Relaxed structures: Na2Ag2SeTe

In Na2Ag2SeTe, a fraction x of the Te atoms was replaced by S. Every composition used one cell of 12 atoms with 2 of these sites, and the atoms and the lattice relaxed.

Na2Ag2SeS (P4mm), relaxed in LDA (VASP):
{"group": "P4mm", "cell": {"a": 4.063, "c": 6.996}, "sites": [["Ag", "2c", 0, 0.5, 0.508], ["Na", "1a", 0, 0, 0.8392], ["Na", "1b", 0.5, 0.5, 0.1498], ["S", "1b", 0.5, 0.5, 0.7475], ["Se", "1a", 0, 0, 0.2473]]}
